Relaxed structures: Ga3PAsSb

The amount of Te in Ga3PAsSb was varied, by putting it in place of one Sb atom in cells of 54 and 24 atoms. In each cell the atoms and the lattice relaxed.

Te substituting for Sb in Ga3PAsSb (P3m1), 11.1% Te, relaxed in PBEsol:
{"group": "R3m", "cell": {"a": 12.185, "c": 29.985}, "sites": [["As", "9b", 0.1107, 0.2213, 0.4683], ["As", "9b", 0.1108, 0.5554, 0.4691], ["As", "9b", 0.1109, 0.2218, 0.1354], ["Ga", "3a", 0, 0, 0.0067], ["Ga", "3a", 0, 0, 0.34], ["Ga", "3a", 0, 0, 0.677], ["Ga", "9b", 0.104, 0.552, 0.2162], ["Ga", "9b", 0.1105, 0.2211, 0.2167], ["Ga", "9b", 0.1108, 0.2217, 0.8839], ["Ga", "9b", 0.2215, 0.1108, 0.7759], ["Ga", "9b", 0.2216, 0.4433, 0.1087], ["Ga", "9b", 0.2222, 0.4443, 0.7755], ["Ga", "18c", 0.0001, 0.3326, 0.0069], ["P", "9b", 0.2216, 0.4431, 0.3635], ["P", "9b", 0.222, 0.111, 0.03], ["P", "9b", 0.2221, 0.1111, 0.3632], ["Sb", "3a", 0, 0, 0.2516], ["Sb", "3a", 0, 0, 0.9184], ["Sb", "18c", 0.0004, 0.3319, 0.2518], ["Te", "3a", 0, 0, 0.585]]}

Te substituting for Sb in Ga3PAsSb (P3m1), 25% Te, relaxed in PBEsol:
{"group": "P3m1", "cell": {"a": 8.159, "c": 9.977}, "sites": [["As", "1c", "2/3", "1/3", 0.264], ["As", "3d", 0.1659, 0.3318, 0.2622], ["Ga", "1a", 0, 0, 0.6324], ["Ga", "1b", "1/3", "2/3", 0.3391], ["Ga", "1c", "2/3", "1/3", 0.0199], ["Ga", "3d", 0.0012, 0.5006, 0.6423], ["Ga", "3d", 0.1724, 0.3448, 0.018], ["Ga", "3d", 0.3336, 0.1668, 0.3417], ["P", "1b", "1/3", "2/3", 0.5759], ["P", "3d", 0.3348, 0.1674, 0.5787], ["Sb", "3d", 0.5024, 0.0048, 0.9094], ["Te", "1a", 0, 0, 0.9118]]}
